Relaxed structures: MoO3

The amount of Ta in a sheet of MoO3 was varied, by putting it in place of one Mo atom in cells of 32 and 16 atoms. In each cell the atoms and the in-plane lattice relaxed.

Ta substituting for Mo in a sheet of MoO3, 12.5% Ta, spin-polarized, relaxed in PBEsol (VASP):
32
Lattice="0 -7.7272 0 7.3926 3.8636 0 0 0 19.2678" pbc="T T F"
O 0.924 -3.803 6.416
O 0.924 0.067 6.447
O 4.659 -3.725 6.517
O 4.582 0.138 6.517
Mo 0.924 -3.709 8.085
Mo 4.617 -3.59 8.182
Mo 4.624 0.274 8.182
O 0.924 -5.702 8.255
O 0.924 -1.893 8.264
Ta 0.924 0.144 8.279
O 4.631 -1.839 8.42
O 4.61 2.024 8.42
O 2.761 -3.843 8.678
O 6.479 0.02 8.678
O 6.413 -3.871 8.789
O 2.828 -0.008 8.789
O 0.924 -3.841 10.517
O 0.924 -0.011 10.547
O 4.595 -3.847 10.63
O 4.646 0.017 10.63
O 2.752 -5.86 10.862
O 2.773 -1.996 10.904
O 6.489 -1.996 10.862
O 6.468 1.867 10.904
Mo 2.747 -4.111 11.105
Mo 6.446 -4.107 11.106
Mo 2.794 -0.244 11.106
Mo 6.494 -0.247 11.105
O 2.689 -3.989 12.772
O 6.483 -3.937 12.772
O 2.758 -0.073 12.772
O 6.551 -0.126 12.772

Ta substituting for Mo in a sheet of MoO3, 25% Ta, spin-polarized, relaxed in PBEsol (VASP):
16
Lattice="-3.7071 3.8778 0 -3.7071 -3.8778 0 0 0 19.2678" pbc="T T F"
O -6.487 0.143 6.436
O -2.78 0.066 6.446
Mo -2.78 0.19 8.112
O -2.78 -1.843 8.261
Ta -6.487 0.162 8.265
O -2.78 2.002 8.274
O -4.565 0.016 8.768
O -0.996 0.016 8.768
O -6.487 0 10.528
O -2.78 0.03 10.687
O -4.616 -1.994 10.899
O -4.652 1.884 10.899
Mo -4.628 -0.244 11.118
Mo -0.933 -0.244 11.118
O -4.718 -0.091 12.782
O -0.843 -0.091 12.782
